ZrV2S (Cmcm)

This crystal was derived from ZrTi2S (Cmcm) by replacing Ti by V.

We optimised the atoms and lattice with plane-wave r2SCAN, keeping the symmetry. For comparison we relaxed it with the hybrid HSE06, PBEsol and the machine-learned potential PET-OMat-S.

Computing times, on virtual CPUs of a shared AMD EPYC server
Method | k-points | One run
r2SCAN | 11×11×5 | 81 s on 1 CPU
PBEsol | 11×11×5 | 42 s on 1 CPU
r2SCAN+SOC | 11×11×5 | 2 min on 2 CPUs
HSE06 | 9×9×4 | 2.7 min on 6 CPUs
PET-OMat-S | n/a | under 1 s on 1 CPU
PBEsol+DMFT (w2dynamics) | 12×12×6 | not given
One run is the wall time to compute the 8-atom cell from scratch, at fixed geometry with those k-points, plus any analysis of its bands, orbitals and charges, which differs between methods. DMFT's k-points and times are for primitive cells, which can have fewer atoms, and one run covers its bands and all the iterations of its loop.

The formation energy's elemental references include the S8 molecule. HSE06 tends to make a metal's bands too wide and its moments too large, so a GGA is often nearer to measurement. The density of states is a broadened average over interpolated bands, and can be 20% or more from the value at the Fermi level itself.

data_ZrV2S
_symmetry_space_group_name_H-M 'Cmcm'
_symmetry_Int_Tables_number 63
_cell_length_a 3.331
_cell_length_b 9.575
_cell_length_c 7.398
_cell_angle_alpha 90
_cell_angle_beta 90
_cell_angle_gamma 90
loop_
_atom_site_label
_atom_site_fract_x
_atom_site_fract_y
_atom_site_fract_z
S1 0 0.2428 0.25
V1 0 0.6588 0.0524
Zr1 0 0.0402 0.75

Property | r2SCAN | HSE06 | PBEsol | PET-OMat-S
Formation energy (eV/atom) | −0.817 | −0.877 | −0.833 | −0.693
Volume per atom (Å³) | 14.75 | 14.50 | 14.34 | 14.78
Bulk modulus (GPa) | 176 | 186 | 184 | 153
Density of states at E_F (states/eV per atom) | 0.53 | 0.37 | 0.57 | n/a
Shear modulus (GPa) | 106 | 117 | 107 | 83
Debye temperature from elasticity (K) | 552 | 577 | 553 | 489
Highest phonon at Γ (cm⁻¹) | n/a | 448 | 437 | 409

It has no band gap in r2SCAN, and the states at the Fermi level are mainly V d. It has none in HSE06 either. Dynamical mean-field theory (PBEsol+DMFT in w2dynamics; U = 4.9 eV and J = 0.64 eV on V d; a static U of 3 eV on S p) describes the paramagnet at 600 K. Such results depend on U and J, and some true Mott insulators stay metals. The paramagnet is a Fermi liquid. It has a mass enhancement of 1.2 and no large unscreened d moment.

At 0 K, PBEsol finds no imaginary vibration at the zone centre.